Relaxed structures: CdI2

One point defect at a time was put into a sheet of CdI2: Cd vacancy; I vacancy. The perfect cell has 36 atoms. Its lattice was held, and the atoms relaxed.

A neutral Cd vacancy in a sheet of CdI2, 36-atom cell, spin-polarized, relaxed in r2SCAN:
35
Lattice="-12.8641 -7.4271 0 12.8641 -7.4271 0 0 0 16.499" pbc="T T F"
I -0.051 -12.349 6.505
I -6.404 -8.681 6.527
I -2.124 -8.667 6.539
I 6.412 -8.667 6.539
I 2.144 -8.633 6.527
I -4.3 -4.968 6.539
I 8.588 -4.968 6.539
I -8.525 -4.922 6.505
I -0.008 -4.933 6.539
I 4.296 -4.933 6.539
I -2.172 -1.254 6.527
I 2.144 -1.297 6.505
Cd -2.063 -13.616 8.249
Cd 0.041 -9.973 8.249
Cd 4.247 -9.973 8.249
Cd -4.288 -9.903 8.249
Cd -8.617 -9.832 8.249
Cd -6.513 -6.189 8.249
Cd -2.144 -6.189 8.249
Cd 2.144 -6.189 8.249
Cd 6.432 -6.189 8.249
Cd -4.288 -2.476 8.249
Cd 0.041 -2.405 8.249
I -2.172 -11.125 9.971
I 2.144 -11.081 9.993
I -8.525 -7.457 9.993
I -4.3 -7.411 9.96
I -0.008 -7.446 9.96
I 4.296 -7.446 9.96
I 8.588 -7.411 9.96
I -6.404 -3.697 9.971
I -2.124 -3.711 9.96
I 2.144 -3.746 9.971
I 6.412 -3.711 9.96
I -0.051 -0.03 9.993

A neutral Cd vacancy in a sheet of CdI2, 36-atom cell, spin-polarized, relaxed in PBEsol:
35
Lattice="-12.6506 -7.3038 0 12.6506 -7.3038 0 0 0 16.499" pbc="T T F"
I -0.047 -12.146 6.506
I -6.295 -8.539 6.532
I 2.108 -8.486 6.532
I -8.387 -4.842 6.506
I 2.108 -1.272 6.506
I -2.139 -1.235 6.532
I -2.081 -8.527 6.555
I 6.298 -8.527 6.555
I -4.236 -4.89 6.555
I 8.453 -4.89 6.555
I -0.008 -4.843 6.555
I 4.225 -4.843 6.555
Cd -2.005 -13.39 8.249
Cd 0.052 -9.828 8.249
Cd 4.165 -9.828 8.249
Cd -4.217 -9.738 8.249
Cd -8.485 -9.649 8.249
Cd -6.428 -6.087 8.249
Cd -2.108 -6.087 8.249
Cd 2.108 -6.087 8.249
Cd 6.325 -6.087 8.249
Cd -4.217 -2.435 8.249
Cd 0.052 -2.345 8.249
I -4.236 -7.283 9.944
I -0.008 -7.33 9.944
I 4.225 -7.33 9.944
I 8.453 -7.283 9.944
I -2.081 -3.646 9.944
I 6.298 -3.646 9.944
I -2.139 -10.938 9.966
I 2.108 -10.901 9.993
I -8.387 -7.331 9.993
I 2.108 -3.687 9.966
I -6.295 -3.634 9.966
I -0.047 -0.027 9.993

A neutral I vacancy in a sheet of CdI2, 36-atom cell, relaxed in r2SCAN:
35
Lattice="-12.8641 -7.4271 0 12.8641 -7.4271 0 0 0 16.499" pbc="T T F"
I -6.423 -8.67 6.505
I -2.075 -8.692 6.523
I 2.075 -8.692 6.523
I 6.423 -8.67 6.505
I -10.709 -8.592 6.523
I 10.709 -8.592 6.523
I -8.634 -4.998 6.523
I -4.288 -4.951 6.475
I 4.288 -4.951 6.475
I 8.634 -4.998 6.523
I 0 -4.941 6.505
Cd -4.274 -9.911 8.205
Cd 4.274 -9.911 8.205
Cd -6.38 -6.207 8.226
Cd 6.38 -6.207 8.226
Cd -2.154 -6.136 8.226
Cd 2.154 -6.136 8.226
Cd -4.329 -2.512 8.226
Cd 0 -2.46 8.205
Cd 4.329 -2.512 8.226
Cd 0 -9.596 8.437
Cd -10.454 -6.343 8.437
Cd 10.454 -6.343 8.437
I 0 -14.762 9.871
I -2.064 -11.187 9.871
I 2.064 -11.187 9.871
I -4.226 -7.443 9.944
I 4.226 -7.443 9.944
I -6.477 -3.759 9.944
I 6.477 -3.759 9.944
I -2.161 -3.652 9.944
I 2.161 -3.652 9.944
I -8.423 -7.516 10.087
I 8.423 -7.516 10.087
I 0 -7.25 10.087

A neutral I vacancy in a sheet of CdI2, 36-atom cell, relaxed in PBEsol:
35
Lattice="-12.6506 -7.3038 0 12.6506 -7.3038 0 0 0 16.499" pbc="T T F"
I -6.319 -8.525 6.511
I -2.039 -8.55 6.538
I 2.039 -8.55 6.538
I 6.319 -8.525 6.511
I -10.532 -8.447 6.538
I 10.532 -8.447 6.538
I -8.493 -4.915 6.538
I -4.217 -4.869 6.481
I 0 -4.861 6.511
I 4.217 -4.869 6.481
I 8.493 -4.915 6.538
Cd -4.209 -9.743 8.209
Cd 4.209 -9.743 8.209
Cd -6.277 -6.103 8.221
Cd 6.277 -6.103 8.221
Cd -2.118 -6.036 8.221
Cd 2.118 -6.036 8.221
Cd -4.255 -2.468 8.221
Cd 4.255 -2.468 8.221
Cd 0 -2.425 8.209
Cd 0 -9.434 8.443
Cd -10.279 -6.238 8.443
Cd 10.279 -6.238 8.443
I 0 -14.521 9.867
I -2.034 -10.999 9.867
I 2.034 -10.999 9.867
I -4.158 -7.317 9.932
I 4.158 -7.317 9.932
I -6.366 -3.697 9.932
I 6.366 -3.697 9.932
I -2.127 -3.594 9.932
I 2.127 -3.594 9.932
I -8.271 -7.398 10.077
I 8.271 -7.398 10.077
I 0 -7.115 10.077
